Relaxed structures: Ga4As3Sb

The amount of Sn in Ga4As3Sb was varied, by putting it in place of one Ga atom (site 2 of 4) in cells of 32 and 8 atoms. In each cell the atoms and the lattice relaxed.

Sn substituting for Ga (site 2 of 4) in Ga4As3Sb (R3m), 6.25% Sn, relaxed in PBE (VASP):
{"group": "R3m", "cell": {"a": 8.389, "c": 40.822}, "sites": [["As", "3a", 0, 0, 0.3096], ["As", "3a", 0, 0, 0.5629], ["As", "3a", 0, 0, 0.8189], ["As", "9b", 0.1669, 0.3338, 0.8964], ["As", "9b", 0.1671, 0.3341, 0.1491], ["As", "9b", 0.1672, 0.3343, 0.6432], ["Ga", "3a", 0, 0, 0.2482], ["Ga", "3a", 0, 0, 0.5017], ["Ga", "3a", 0, 0, 0.9955], ["Ga", "9b", 0.0001, 0.5001, 0.2482], ["Ga", "9b", 0.0052, 0.5026, 0.755], ["Ga", "9b", 0.1668, 0.3336, 0.3276], ["Ga", "9b", 0.1691, 0.3383, 0.8353], ["Sb", "3a", 0, 0, 0.0619], ["Sb", "9b", 0.0185, 0.5092, 0.0608], ["Sn", "3a", 0, 0, 0.754]]}

Sn substituting for Ga (site 2 of 4) in Ga4As3Sb (R3m), 25% Sn, spin-polarized, relaxed in PBE (VASP):
8
Lattice="2.098 3.6338 0 -2.098 3.6338 0 0 -2.4225 14.3824" pbc="T T T"
Ga 0 0 0.394
As 0 4.845 1.122
Ga 0 4.845 3.651
As 0 2.423 4.417
Ga 0 2.423 6.915
As 0 0 7.694
Sn 0 0 10.533
Sb 0 4.845 12.016
